Relaxed structures: Sn2BiNbO6

In Sn2BiNbO6, every Sn atom was replaced by Fe, Ge, Ba or Pb. Each began in the structure of Sn2BiNbO6, and the atoms and the lattice relaxed within its symmetry.

Fe2BiNbO6 (R3), spin-polarized, relaxed in rev-vdW-DF2 (VASP):
{"group": "R3", "cell": {"a": 5.486, "c": 13.795}, "sites": [["Bi", "3a", 0, 0, 0.6253], ["Fe", "3a", 0, 0, 0.1442], ["Fe", "3a", 0, 0, 0.8518], ["Nb", "3a", 0, 0, 0.3553], ["O", "9b", 0.0048, 0.6394, 0.0878], ["O", "9b", 0.0847, 0.3594, 0.9201]]}

Ge2BiNbO6 (R3), relaxed in rev-vdW-DF2 (VASP):
{"group": "R3", "cell": {"a": 5.473, "c": 18.735}, "sites": [["Bi", "3a", 0, 0, 0.3349], ["Ge", "3a", 0, 0, 0.1106], ["Ge", "3a", 0, 0, 0.8885], ["Nb", "3a", 0, 0, 0.6652], ["O", "9b", 0.011, 0.384, 0.3941], ["O", "9b", 0.0128, 0.6277, 0.2728]]}

Ba2BiNbO6 (R3), relaxed in rev-vdW-DF2 (VASP):
{"group": "R3", "cell": {"a": 6.004, "c": 16.345}, "sites": [["Ba", "3a", 0, 0, 0.1252], ["Ba", "3a", 0, 0, 0.8666], ["Bi", "3a", 0, 0, 0.6476], ["Nb", "3a", 0, 0, 0.3455], ["O", "9b", 0.0161, 0.2707, 0.2634], ["O", "9b", 0.0214, 0.5907, 0.0749]]}

Pb2BiNbO6 (R3), relaxed in rev-vdW-DF2 (VASP):
{"group": "R3", "cell": {"a": 5.948, "c": 15.715}, "sites": [["Bi", "3a", 0, 0, 0.3556], ["Nb", "3a", 0, 0, 0.6499], ["O", "9b", 0.0692, 0.4017, 0.4075], ["O", "9b", 0.0885, 0.7377, 0.2589], ["Pb", "3a", 0, 0, 0.132], ["Pb", "3a", 0, 0, 0.8632]]}

Ge2BiNbO6 (R3), held on the lattice of Sn2BiNbO6, relaxed in r2SCAN+rVV10 (VASP):
{"group": "R3", "cell": {"a": 5.55, "c": 19.715}, "sites": [["Bi", "3a", 0, 0, 0.6675], ["Ge", "3a", 0, 0, 0.1021], ["Ge", "3a", 0, 0, 0.8983], ["Nb", "3a", 0, 0, 0.333], ["O", "9b", 0.0493, 0.3432, 0.9438], ["O", "9b", 0.0517, 0.7066, 0.0559]]}

Ge2BiNbO6 (R3), held on the lattice of Sn2BiNbO6, relaxed in rev-vdW-DF2 (VASP):
{"group": "R3", "cell": {"a": 5.606, "c": 19.611}, "sites": [["Bi", "3a", 0, 0, 0.6657], ["Ge", "3a", 0, 0, 0.1027], ["Ge", "3a", 0, 0, 0.8978], ["Nb", "3a", 0, 0, 0.3341], ["O", "9b", 0.0501, 0.7009, 0.0566], ["O", "9b", 0.0501, 0.3473, 0.9433]]}
